LaYRhCu (Amm2)

This crystal was derived from LaYRhNi (Amm2) by replacing Ni by Cu.

How was it computed?
The geometry is from r2SCAN (our DFT code, 500 eV cutoff) under symmetry constraints. Values from PBEsol (our DFT code) follow a separate relaxation.

Computing times, on virtual CPUs of a shared Intel Xeon server
Method | k-points | One run
r2SCAN (our DFT code) | 9×11×11 | 3.1 min on 1 CPU
PBEsol (our DFT code) | 9×11×11 | 70 s on 1 CPU
r2SCAN+rVV10 (our DFT code) | 9×11×11 | 92 s on 1 CPU
OFR2 (VASP) | 9×11×11 | not given
HSE06 (our DFT code) | 7×9×9 | 81 s on 6 CPUs
HISS (our DFT code) | 7×9×9 | 91 s on 6 CPUs
One run is the wall time to compute the 4-atom cell from scratch, at fixed geometry with those k-points, plus any analysis of its bands, orbitals and charges, which differs between methods.

The plasma energy is the unscreened one, from the bands' slopes on the Fermi surface, which was sampled on a fine grid of its own, and not on the k-mesh. It is not the plasmon's energy, which is shifted by transitions between bands. Among metals that have been measured, Drude fits to optical data mostly come within 10% of such values for simple and noble metals. They are up to about 40% lower for transition metals and their compounds, and lower still for strongly correlated ones. The mean over directions is a root mean square. The product ρλ of resistivity and mean free path follows from the Fermi surface alone, which was sampled on a fine grid of its own, and not on the k-mesh. It assumes one mean free path λ for all electrons, and gives neither ρ nor λ by itself. The smaller it is, the less resistivity a thin film's or wire's surfaces add. As a guide to real films it is rough: among metals that have been measured, fits to resistivity against thickness match it for some, and are larger for most, at times tenfold. The mean over directions is a harmonic one.

Where are the atoms?
The crystal is orthorhombic (Amm2). Its primitive cell in fractional coordinates:
a, b, c = 4.594, 5.475, 5.475 Å; α, β, γ = 41.14°, 90°, 90°
Cu 0.5 0.4299 0.4299
Y 0.5 0.7242 0.7242
Rh 0 0.2709 0.2709
La 0 0.0053 0.0053

What is known of its stability?
At 0 K, PBEsol finds an imaginary vibration in a supercell of 192 atoms, which may only come from too few k-points.

What does the calculation predict?
Property | Method and value
Formation energy (eV/atom) | r2SCAN gives −0.520, PBEsol gives −0.461
Volume per atom (Å³) | r2SCAN gives 22.65, PBEsol gives 21.82
Drude plasma energy (mean over directions), in eV | r2SCAN gives 3.84, PBEsol gives 3.95
Resistivity times mean free path, ρλ (mean over directions), in 10⁻¹⁶ Ω m² | r2SCAN gives 15.7, PBEsol gives 14.3

It has no band gap in r2SCAN. It has none in HSE06 or HISS either.